Relaxed structures: MoN

Films of MoN with (10-10) faces were cut to different thicknesses. Each has the bulk's composition, and bare surfaces. The in-plane lattice was held at the bulk's, and all atoms relaxed.

The (10-10) surface of MoN (P63/mmc), 5.0 Å film, relaxed in LDA (VASP):
8
Lattice="2.8819 0 0 0 5.4133 0 0 0 17.1643" pbc="T T F"
N 1.441 0 6.78
N 1.441 2.707 6.78
Mo 0 1.353 7.347
Mo 0 4.06 7.347
Mo 1.441 1.353 9.817
Mo 1.441 4.06 9.817
N 0 0 10.385
N 0 2.707 10.385

The (10-10) surface of MoN (P63/mmc), 7.5 Å film, relaxed in LDA (VASP):
12
Lattice="2.8819 0 0 0 5.4133 0 0 0 19.6628" pbc="T T F"
Mo 0 1.353 6.7
N 1.441 0.032 7.407
N 1.441 2.674 7.407
Mo 0 4.06 8.096
Mo 1.441 1.353 9.048
N 0 0 9.831
N 0 2.707 9.831
Mo 1.441 4.06 10.614
Mo 0 1.353 11.567
N 1.441 2.739 12.256
N 1.441 5.381 12.256
Mo 0 4.06 12.962

The (10-10) surface of MoN (P63/mmc), 10.0 Å film, relaxed in LDA (VASP):
16
Lattice="2.8819 0 0 0 5.4133 0 0 0 22.1614" pbc="T T F"
Mo 0 1.353 6.7
N 1.441 0.024 7.4
N 1.441 2.683 7.4
Mo 0 4.06 8.093
Mo 1.441 1.353 9.034
N 0 0.003 9.87
N 0 2.703 9.87
Mo 1.441 4.06 10.628
Mo 0 1.353 11.534
N 1.441 2.71 12.291
N 1.441 5.41 12.291
Mo 0 4.06 13.127
Mo 1.441 1.353 14.069
N 0 2.73 14.762
N 0 5.39 14.762
Mo 1.441 4.06 15.461
